Relaxed structures: HfTi3C2As2

In HfTi3C2As2, one Ti atom in 12 (site 1 of 3) was replaced by Sc, Ta or W. All runs used one cell of 32 atoms, in which the atoms and the lattice relaxed.

HfTi3C2As2 (P3m1), relaxed in SOGGA11 (VASP):
{"group": "P3m1", "cell": {"a": 3.31, "c": 12.15}, "sites": [["As", "1a", 0, 0, 0.3472], ["As", "1c", "2/3", "1/3", 0.8346], ["C", "1b", "1/3", "2/3", 0.1005], ["C", "1b", "1/3", "2/3", 0.5916], ["Hf", "1a", 0, 0, 0.9988], ["Ti", "1a", 0, 0, 0.6852], ["Ti", "1c", "2/3", "1/3", 0.1973], ["Ti", "1c", "2/3", "1/3", 0.4976]]}

HfTi3C2As2 (P3m1), relaxed in HSE06 (our DFT code):
{"group": "P3m1", "cell": {"a": 3.258, "c": 11.949}, "sites": [["As", "1a", 0, 0, 0.3477], ["As", "1c", "2/3", "1/3", 0.8326], ["C", "1b", "1/3", "2/3", 0.1043], ["C", "1b", "1/3", "2/3", 0.5909], ["Hf", "1a", 0, 0, 0.9981], ["Ti", "1a", 0, 0, 0.6846], ["Ti", "1c", "2/3", "1/3", 0.1975], ["Ti", "1c", "2/3", "1/3", 0.497]]}

Sc substituting for Ti (site 1 of 3) in HfTi3C2As2 (P3m1), 1 in 12, relaxed in r2SCAN (our DFT code):
{"group": "P3m1", "cell": {"a": 6.58, "c": 12.034}, "sites": [["As", "1a", 0, 0, 0.6523], ["As", "1c", "2/3", "1/3", 0.1679], ["As", "3d", 0.0011, 0.5006, 0.6539], ["As", "3d", 0.1717, 0.3433, 0.1615], ["C", "1b", "1/3", "2/3", 0.4096], ["C", "1b", "1/3", "2/3", 0.8958], ["C", "3d", 0.3326, 0.1663, 0.8968], ["C", "3d", 0.3418, 0.1709, 0.4124], ["Hf", "1a", 0, 0, 0.0023], ["Hf", "3d", 0.0001, 0.5001, 0.9993], ["Sc", "1a", 0, 0, 0.3098], ["Ti", "1c", "2/3", "1/3", 0.5064], ["Ti", "1c", "2/3", "1/3", 0.8016], ["Ti", "3d", 0.1662, 0.3323, 0.8021], ["Ti", "3d", 0.167, 0.334, 0.5046], ["Ti", "3d", 0.5007, 0.0013, 0.3173]]}

Sc substituting for Ti (site 1 of 3) in HfTi3C2As2 (P3m1), 1 in 12, relaxed in PBEsol (our DFT code):
{"group": "P3m1", "cell": {"a": 6.445, "c": 12.194}, "sites": [["As", "1a", 0, 0, 0.6525], ["As", "1c", "2/3", "1/3", 0.1676], ["As", "3d", 0.0023, 0.5012, 0.6537], ["As", "3d", 0.172, 0.3441, 0.1621], ["C", "1b", "1/3", "2/3", 0.41], ["C", "1b", "1/3", "2/3", 0.8945], ["C", "3d", 0.3326, 0.1663, 0.8952], ["C", "3d", 0.3409, 0.1704, 0.4129], ["Hf", "1a", 0, 0, 0.0002], ["Hf", "3d", 0.5001, 0.0002, 0.9972], ["Sc", "1a", 0, 0, 0.3125], ["Ti", "1c", "2/3", "1/3", 0.5055], ["Ti", "1c", "2/3", "1/3", 0.8031], ["Ti", "3d", 0.1662, 0.3324, 0.8037], ["Ti", "3d", 0.1669, 0.3337, 0.503], ["Ti", "3d", 0.5008, 0.0015, 0.3201]]}

Sc substituting for Ti (site 1 of 3) in HfTi3C2As2 (P3m1), 1 in 12, relaxed in SOGGA11 (VASP):
{"group": "P3m1", "cell": {"a": 6.636, "c": 12.227}, "sites": [["As", "1a", 0, 0, 0.6526], ["As", "1c", "2/3", "1/3", 0.167], ["As", "3d", 0.0012, 0.5006, 0.6539], ["As", "3d", 0.1723, 0.3446, 0.1611], ["C", "1b", "1/3", "2/3", 0.4093], ["C", "1b", "1/3", "2/3", 0.8977], ["C", "3d", 0.3325, 0.1662, 0.8988], ["C", "3d", 0.3414, 0.1707, 0.4121], ["Hf", "1a", 0, 0, 0.0015], ["Hf", "3d", 0.0001, 0.5, 0.9984], ["Sc", "1a", 0, 0, 0.3097], ["Ti", "1c", "2/3", "1/3", 0.5058], ["Ti", "1c", "2/3", "1/3", 0.8017], ["Ti", "3d", 0.1661, 0.3323, 0.8023], ["Ti", "3d", 0.1669, 0.3338, 0.504], ["Ti", "3d", 0.5008, 0.0015, 0.3174]]}

Sc substituting for Ti (site 1 of 3) in HfTi3C2As2 (P3m1), 1 in 12, relaxed in HSE06 (our DFT code):
{"group": "P3m1", "cell": {"a": 6.535, "c": 12.032}, "sites": [["As", "1a", 0, 0, 0.6518], ["As", "1c", "2/3", "1/3", 0.1696], ["As", "3d", 0.001, 0.5005, 0.6538], ["As", "3d", 0.1725, 0.345, 0.1622], ["C", "1b", "1/3", "2/3", 0.4102], ["C", "1b", "1/3", "2/3", 0.8937], ["C", "3d", 0.3326, 0.1663, 0.8949], ["C", "3d", 0.342, 0.171, 0.4131], ["Hf", "1a", 0, 0, 0.0022], ["Hf", "3d", 0.0002, 0.5001, 0.9986], ["Sc", "1a", 0, 0, 0.3103], ["Ti", "1c", "2/3", "1/3", 0.5067], ["Ti", "1c", "2/3", "1/3", 0.8014], ["Ti", "3d", 0.166, 0.332, 0.8019], ["Ti", "3d", 0.167, 0.3341, 0.5047], ["Ti", "3d", 0.5006, 0.0011, 0.3185]]}

Ta substituting for Ti (site 1 of 3) in HfTi3C2As2 (P3m1), 1 in 12, relaxed in r2SCAN (our DFT code):
{"group": "P3m1", "cell": {"a": 6.573, "c": 11.959}, "sites": [["As", "1a", 0, 0, 0.6531], ["As", "1c", "2/3", "1/3", 0.1654], ["As", "3d", 0.1685, 0.3371, 0.1655], ["As", "3d", 0.5003, 0.0006, 0.653], ["C", "1b", "1/3", "2/3", 0.4097], ["C", "1b", "1/3", "2/3", 0.8976], ["C", "3d", 0.3327, 0.1663, 0.8972], ["C", "3d", 0.3338, 0.1669, 0.4088], ["Hf", "1a", 0, 0, 0.0022], ["Hf", "3d", 0.5004, 0.0008, 0.0017], ["Ta", "1a", 0, 0, 0.3162], ["Ti", "1c", "2/3", "1/3", 0.5016], ["Ti", "1c", "2/3", "1/3", 0.8024], ["Ti", "3d", 0.0011, 0.5006, 0.3145], ["Ti", "3d", 0.1666, 0.3333, 0.8024], ["Ti", "3d", 0.1678, 0.3356, 0.504]]}

Ta substituting for Ti (site 1 of 3) in HfTi3C2As2 (P3m1), 1 in 12, relaxed in PBEsol (our DFT code):
{"group": "P3m1", "cell": {"a": 6.445, "c": 12.105}, "sites": [["As", "1a", 0, 0, 0.653], ["As", "1c", "2/3", "1/3", 0.1656], ["As", "3d", 0.1692, 0.3384, 0.1654], ["As", "3d", 0.5003, 0.0005, 0.6529], ["C", "1b", "1/3", "2/3", 0.4098], ["C", "1b", "1/3", "2/3", 0.8961], ["C", "3d", 0.3327, 0.1663, 0.896], ["C", "3d", 0.3346, 0.1673, 0.4096], ["Hf", "1a", 0, 0, 0.0009], ["Hf", "3d", 0.5003, 0.0006, 0.0002], ["Ta", "1a", 0, 0, 0.3172], ["Ti", "1c", "2/3", "1/3", 0.5005], ["Ti", "1c", "2/3", "1/3", 0.8042], ["Ti", "3d", 0.001, 0.5005, 0.3169], ["Ti", "3d", 0.1666, 0.3332, 0.8041], ["Ti", "3d", 0.1676, 0.3352, 0.5022]]}

Ta substituting for Ti (site 1 of 3) in HfTi3C2As2 (P3m1), 1 in 12, relaxed in SOGGA11 (VASP):
{"group": "P3m1", "cell": {"a": 6.633, "c": 12.144}, "sites": [["As", "1a", 0, 0, 0.6532], ["As", "1c", "2/3", "1/3", 0.1648], ["As", "3d", 0.1685, 0.3371, 0.165], ["As", "3d", 0.5007, 0.0013, 0.6531], ["C", "1b", "1/3", "2/3", 0.4093], ["C", "1b", "1/3", "2/3", 0.8996], ["C", "3d", 0.3315, 0.1657, 0.4079], ["C", "3d", 0.3328, 0.1664, 0.8994], ["Hf", "1a", 0, 0, 0.0014], ["Hf", "3d", 0.5003, 0.0006, 0.001], ["Ta", "1a", 0, 0, 0.3163], ["Ti", "1c", "2/3", "1/3", 0.5008], ["Ti", "1c", "2/3", "1/3", 0.8027], ["Ti", "3d", 0.0011, 0.5005, 0.3144], ["Ti", "3d", 0.1667, 0.3334, 0.8026], ["Ti", "3d", 0.168, 0.3361, 0.5037]]}

Ta substituting for Ti (site 1 of 3) in HfTi3C2As2 (P3m1), 1 in 12, relaxed in HSE06 (our DFT code):
{"group": "P3m1", "cell": {"a": 6.524, "c": 11.967}, "sites": [["As", "1a", 0, 0, 0.6528], ["As", "1c", "2/3", "1/3", 0.1666], ["As", "3d", 0.169, 0.338, 0.1664], ["As", "3d", 0.5, 0.0001, 0.6527], ["C", "1b", "1/3", "2/3", 0.4102], ["C", "1b", "1/3", "2/3", 0.8958], ["C", "3d", 0.3327, 0.1663, 0.8953], ["C", "3d", 0.3352, 0.1676, 0.4097], ["Hf", "1a", 0, 0, 0.002], ["Hf", "3d", 0.5004, 0.0008, 0.0014], ["Ta", "1a", 0, 0, 0.3166], ["Ti", "1c", "2/3", "1/3", 0.5017], ["Ti", "1c", "2/3", "1/3", 0.8022], ["Ti", "3d", 0.0009, 0.5004, 0.3155], ["Ti", "3d", 0.1666, 0.3333, 0.8024], ["Ti", "3d", 0.1675, 0.3351, 0.5037]]}

W substituting for Ti (site 1 of 3) in HfTi3C2As2 (P3m1), 1 in 12, relaxed in r2SCAN (our DFT code):
{"group": "P3m1", "cell": {"a": 6.559, "c": 11.932}, "sites": [["As", "1a", 0, 0, 0.6529], ["As", "1c", "2/3", "1/3", 0.1671], ["As", "3d", 0.1661, 0.3322, 0.1672], ["As", "3d", 0.5001, 0.0002, 0.6523], ["C", "1b", "1/3", "2/3", 0.4096], ["C", "1b", "1/3", "2/3", 0.8984], ["C", "3d", 0.3333, 0.1666, 0.4078], ["C", "3d", 0.3334, 0.1667, 0.8971], ["Hf", "1a", 0, 0, 0.0012], ["Hf", "3d", 0.5006, 0.0011, 0.0029], ["Ti", "1c", "2/3", "1/3", 0.4994], ["Ti", "1c", "2/3", "1/3", 0.8024], ["Ti", "3d", 0.0023, 0.5012, 0.3139], ["Ti", "3d", 0.1665, 0.3329, 0.5026], ["Ti", "3d", 0.167, 0.334, 0.8023], ["W", "1a", 0, 0, 0.3198]]}

W substituting for Ti (site 1 of 3) in HfTi3C2As2 (P3m1), 1 in 12, relaxed in PBEsol (our DFT code):
{"group": "P3m1", "cell": {"a": 6.443, "c": 12.043}, "sites": [["As", "1a", 0, 0, 0.6529], ["As", "1c", "2/3", "1/3", 0.1672], ["As", "3d", 0.1667, 0.3335, 0.1672], ["As", "3d", 0.5002, 0.0005, 0.6522], ["C", "1b", "1/3", "2/3", 0.4099], ["C", "1b", "1/3", "2/3", 0.8967], ["C", "3d", 0.3334, 0.1667, 0.8962], ["C", "3d", 0.3335, 0.1667, 0.4081], ["Hf", "1a", 0, 0, 0.0003], ["Hf", "3d", 0.5004, 0.0008, 0.0017], ["Ti", "1c", "2/3", "1/3", 0.4984], ["Ti", "1c", "2/3", "1/3", 0.8042], ["Ti", "3d", 0.0021, 0.501, 0.3158], ["Ti", "3d", 0.1668, 0.3335, 0.5012], ["Ti", "3d", 0.1669, 0.3339, 0.804], ["W", "1a", 0, 0, 0.3202]]}

W substituting for Ti (site 1 of 3) in HfTi3C2As2 (P3m1), 1 in 12, relaxed in SOGGA11 (VASP):
{"group": "P3m1", "cell": {"a": 6.618, "c": 12.115}, "sites": [["As", "1a", 0, 0, 0.6531], ["As", "1c", "2/3", "1/3", 0.1663], ["As", "3d", 0.1656, 0.3313, 0.1669], ["As", "3d", 0.5006, 0.0012, 0.6524], ["C", "1b", "1/3", "2/3", 0.4092], ["C", "1b", "1/3", "2/3", 0.9003], ["C", "3d", 0.3297, 0.1649, 0.4066], ["C", "3d", 0.3336, 0.1668, 0.8994], ["Hf", "1a", 0, 0, 0.0003], ["Hf", "3d", 0.5004, 0.0009, 0.0022], ["Ti", "1c", "2/3", "1/3", 0.4985], ["Ti", "1c", "2/3", "1/3", 0.8029], ["Ti", "3d", 0.0024, 0.5012, 0.3136], ["Ti", "3d", 0.167, 0.334, 0.5025], ["Ti", "3d", 0.167, 0.3341, 0.8025], ["W", "1a", 0, 0, 0.3204]]}

W substituting for Ti (site 1 of 3) in HfTi3C2As2 (P3m1), 1 in 12, relaxed in HSE06 (our DFT code):
{"group": "P3m1", "cell": {"a": 6.512, "c": 11.93}, "sites": [["As", "1a", 0, 0, 0.6526], ["As", "1c", "2/3", "1/3", 0.1685], ["As", "3d", 0.0003, 0.5002, 0.652], ["As", "3d", 0.1663, 0.3327, 0.1681], ["C", "1b", "1/3", "2/3", 0.4102], ["C", "1b", "1/3", "2/3", 0.8965], ["C", "3d", 0.3334, 0.1667, 0.8953], ["C", "3d", 0.3348, 0.1674, 0.4085], ["Hf", "1a", 0, 0, 0.001], ["Hf", "3d", 0.5005, 0.0011, 0.0027], ["Ti", "1c", "2/3", "1/3", 0.4995], ["Ti", "1c", "2/3", "1/3", 0.8021], ["Ti", "3d", 0.0021, 0.501, 0.3149], ["Ti", "3d", 0.1661, 0.3322, 0.5024], ["Ti", "3d", 0.167, 0.334, 0.8022], ["W", "1a", 0, 0, 0.3201]]}
